Relaxed structures: ScSbS

A uniaxial stress strained ScSbS along [001]. Positive strain is tensile. Indices refer to the conventional cell of the ordered crystal (P4/nmm). The atoms and the rest of the lattice relaxed, so that the only stress is the imposed one.

ScSbS (P4/nmm), +1.5% uniaxial strain along [001], relaxed in r2SCAN (VASP):
{"group": "P4/nmm", "origin": 2, "cell": {"a": 3.984, "c": 8.337}, "sites": [["S", "2c", 0.25, 0.25, 0.3787], ["Sb", "2a", 0.25, 0.75, 0], ["Sc", "2c", 0.25, 0.25, 0.6872]]}

ScSbS (P4/nmm), +1.5% uniaxial strain along [001], relaxed in PBEsol (VASP):
{"group": "P4/nmm", "origin": 2, "cell": {"a": 3.95, "c": 8.199}, "sites": [["S", "2c", 0.25, 0.25, 0.3768], ["Sb", "2a", 0.25, 0.75, 0], ["Sc", "2c", 0.25, 0.25, 0.6877]]}

ScSbS (P4/nmm), +3% uniaxial strain along [001], relaxed in r2SCAN (VASP):
{"group": "P4/nmm", "origin": 2, "cell": {"a": 3.976, "c": 8.46}, "sites": [["S", "2c", 0.25, 0.25, 0.3794], ["Sb", "2a", 0.25, 0.75, 0], ["Sc", "2c", 0.25, 0.25, 0.6855]]}

ScSbS (P4/nmm), +3% uniaxial strain along [001], relaxed in PBEsol (VASP):
{"group": "P4/nmm", "origin": 2, "cell": {"a": 3.942, "c": 8.32}, "sites": [["S", "2c", 0.25, 0.25, 0.3777], ["Sb", "2a", 0.25, 0.75, 0], ["Sc", "2c", 0.25, 0.25, 0.6862]]}

ScSbS (P4/nmm), +4.5% uniaxial strain along [001], relaxed in r2SCAN (VASP):
{"group": "P4/nmm", "origin": 2, "cell": {"a": 3.968, "c": 8.584}, "sites": [["S", "2c", 0.25, 0.25, 0.3798], ["Sb", "2a", 0.25, 0.75, 0], ["Sc", "2c", 0.25, 0.25, 0.6833]]}

ScSbS (P4/nmm), +4.5% uniaxial strain along [001], relaxed in PBEsol (VASP):
{"group": "P4/nmm", "origin": 2, "cell": {"a": 3.935, "c": 8.442}, "sites": [["S", "2c", 0.25, 0.25, 0.3783], ["Sb", "2a", 0.25, 0.75, 0], ["Sc", "2c", 0.25, 0.25, 0.6842]]}

ScSbS (P4/nmm), +4.5% uniaxial strain along [001], other dimensions held, relaxed in r2SCAN (VASP):
{"group": "P4/nmm", "origin": 2, "cell": {"a": 3.992, "c": 8.584}, "sites": [["S", "2c", 0.25, 0.25, 0.3801], ["Sb", "2a", 0.25, 0.75, 0], ["Sc", "2c", 0.25, 0.25, 0.6831]]}

ScSbS (P4/nmm), +4.5% uniaxial strain along [001], other dimensions held, relaxed in PBEsol (VASP):
{"group": "P4/nmm", "origin": 2, "cell": {"a": 3.958, "c": 8.442}, "sites": [["S", "2c", 0.25, 0.25, 0.3786], ["Sb", "2a", 0.25, 0.75, 0], ["Sc", "2c", 0.25, 0.25, 0.6839]]}
